Crystal record: PbOsF6 (R-3m)

PbOsF6 was derived from BaOsF6 (R-3m) by replacing Ba by Pb.

How was it computed?
The geometry is from PBEsol (our DFT code, 420 eV cutoff) under symmetry constraints. Values from the machine-learned potential SevenNet-0 and r2SCAN (our DFT code) follow a separate relaxation.

Computing times, on virtual CPUs of a shared AMD EPYC server
Method | k-points | One run
PBEsol (our DFT code) | 8×8×8 | 48 s on 1 CPU
r2SCAN (our DFT code) | 8×8×8 | 43 s on 1 CPU
SCAN+rVV10 (VASP) | 8×8×8 | not given
HSE06 (our DFT code) | 8×8×8 | 49 s on 12 CPUs
SevenNet-0 | n/a | under 1 s on 1 CPU
One run is the wall time to compute the 8-atom cell from scratch, at fixed geometry with those k-points, plus any analysis of its bands, orbitals and charges, which differs between methods.

A machine-learned potential finds that this structure, once disturbed, distorts and gains at least 26 meV per atom. Spin-orbit coupling is left out of the properties listed below, though the crystal holds Os and Pb. Bulk PbOsF6 was computed with parallel spins. At its relaxed geometry under PBEsol, the lower of two antiparallel starts ends about 15 meV per magnetic atom higher, and no other order was tried. A review of the runs doubts the band gap from SCAN+rVV10 (VASP), as the run may have ended in a false, metastable or unconverged electronic or spin state.

Where are the atoms?
data_PbOsF6
_symmetry_space_group_name_H-M 'R-3m'
_symmetry_Int_Tables_number 166
_cell_length_a 7.284
_cell_length_b 7.284
_cell_length_c 7.129
_cell_angle_alpha 90
_cell_angle_beta 90
_cell_angle_gamma 120
loop_
_atom_site_label
_atom_site_fract_x
_atom_site_fract_y
_atom_site_fract_z
F1 0.4294 0.2147 0.0067
Pb1 0 0 0
Os1 0 0 0.5

What is known of its stability?
At 0 K, PBEsol finds it unstable, with imaginary vibration at the zone centre (down to 39i cm⁻¹).

What does the calculation predict?
Method | Band gap (eV) | Formation energy (eV/atom) | Spin moment per atom (μB) | Volume per atom (Å³)
PBEsol | 0.00 | −1.868 | 0.25 | 13.65
SevenNet-0 | n/a | −1.891 | n/a | 14.51
r2SCAN | 0.44 | −2.139 | 0.25 | 13.74

It has no band gap in PBEsol, and the states at the Fermi level are mainly Os d and F p. Local-orbital PBEsol in the program CP2K has no result, as it didn't converge within the allowed steps.